Relaxed structures: Ba2ZnWO6

In Ba2ZnWO6, every Zn atom was replaced by Mg or Cd. Each began in the structure of Ba2ZnWO6, and the atoms and the lattice relaxed within its symmetry.

Ba2ZnWO6 (Fm-3m), relaxed in vdW-DF3-opt2 (Quantum ESPRESSO):
{"group": "Fm-3m", "cell": {"a": 8.146}, "sites": [["Ba", "8c", 0.25, 0.25, 0.25], ["O", "24e", 0, 0, 0.2619], ["W", "4b", 0, 0, 0.5], ["Zn", "4a", 0, 0, 0]]}

Ba2CdWO6 (Fm-3m), relaxed in PBEsol (VASP):
{"group": "Fm-3m", "cell": {"a": 8.334}, "sites": [["Ba", "8c", 0.25, 0.25, 0.25], ["Cd", "4a", 0, 0, 0], ["O", "24e", 0, 0, 0.2694], ["W", "4b", 0, 0, 0.5]]}

Ba2CdWO6 (Fm-3m), relaxed in vdW-DF3-opt2 (Quantum ESPRESSO):
{"group": "Fm-3m", "cell": {"a": 8.384}, "sites": [["Ba", "8c", 0.25, 0.25, 0.25], ["Cd", "4a", 0, 0, 0], ["O", "24e", 0, 0, 0.2696], ["W", "4b", 0, 0, 0.5]]}

Ba2CdWO6 (Fm-3m), relaxed in HSE06 (VASP):
{"group": "Fm-3m", "cell": {"a": 8.367}, "sites": [["Ba", "8c", 0.25, 0.25, 0.25], ["Cd", "4a", 0, 0, 0], ["O", "24e", 0, 0, 0.2711], ["W", "4b", 0, 0, 0.5]]}

Ba2CdWO6 (Fm-3m), held on the lattice of Ba2ZnWO6, relaxed in PBEsol (VASP):
{"group": "Fm-3m", "cell": {"a": 8.089}, "sites": [["Ba", "8c", 0.25, 0.25, 0.25], ["Cd", "4a", 0, 0, 0], ["O", "24e", 0, 0, 0.2662], ["W", "4b", 0, 0, 0.5]]}

Ba2CdWO6 (Fm-3m), held on the lattice of Ba2ZnWO6, relaxed in r2SCAN (VASP):
{"group": "Fm-3m", "cell": {"a": 8.138}, "sites": [["Ba", "8c", 0.25, 0.25, 0.25], ["Cd", "4a", 0, 0, 0], ["O", "24e", 0, 0, 0.2671], ["W", "4b", 0, 0, 0.5]]}

Ba2CdWO6 (Fm-3m), held on the lattice of Ba2ZnWO6, relaxed in HSE06 (VASP):
{"group": "Fm-3m", "cell": {"a": 8.128}, "sites": [["Ba", "8c", 0.25, 0.25, 0.25], ["Cd", "4a", 0, 0, 0], ["O", "24e", 0, 0, 0.2678], ["W", "4b", 0, 0, 0.5]]}
